Relaxed structures: MnFe3

In MnFe3, every Mn atom was replaced by Ni or Cu. Each began in the structure of MnFe3, and the atoms and the lattice relaxed within its symmetry.

MnFe3 (P63/mmc), spin-polarized, relaxed in HSE06:
{"group": "P6_3/mmc", "cell": {"a": 5.391, "c": 4.437}, "sites": [["Fe", "6h", 0.1612, 0.3225, 0.25], ["Mn", "2d", "1/3", "2/3", 0.75]]}

Fe3Ni (P63/mmc), spin-polarized, not the ground state, relaxed in r2SCAN:
{"group": "P6_3/mmc", "cell": {"a": 5.022, "c": 4.321}, "sites": [["Fe", "6h", 0.1699, 0.3398, 0.25], ["Ni", "2d", "1/3", "2/3", 0.75]]}

Fe3Ni (P63/mmc), spin-polarized, not the ground state, relaxed in PBEsol:
{"group": "P6_3/mmc", "cell": {"a": 4.883, "c": 3.92}, "sites": [["Fe", "6h", 0.1642, 0.3284, 0.25], ["Ni", "2d", "1/3", "2/3", 0.75]]}

Fe3Ni (P63/mmc), spin-polarized, not the ground state, relaxed in HSE06:
{"group": "P6_3/mmc", "cell": {"a": 5.089, "c": 4.372}, "sites": [["Fe", "6h", 0.1708, 0.3416, 0.75], ["Ni", "2c", "1/3", "2/3", 0.25]]}

Fe3Cu (P63/mmc), spin-polarized, relaxed in r2SCAN:
{"group": "P6_3/mmc", "cell": {"a": 5.096, "c": 4.248}, "sites": [["Cu", "2d", "1/3", "2/3", 0.75], ["Fe", "6h", 0.1655, 0.331, 0.25]]}

Fe3Cu (P63/mmc), spin-polarized, relaxed in PBEsol:
{"group": "P6_3/mmc", "cell": {"a": 4.947, "c": 4.023}, "sites": [["Cu", "2d", "1/3", "2/3", 0.75], ["Fe", "6h", 0.161, 0.322, 0.25]]}

Fe3Cu (P63/mmc), spin-polarized, relaxed in HSE06:
{"group": "P6_3/mmc", "cell": {"a": 5.181, "c": 4.406}, "sites": [["Cu", "2c", "1/3", "2/3", 0.25], ["Fe", "6h", 0.1654, 0.3308, 0.75]]}
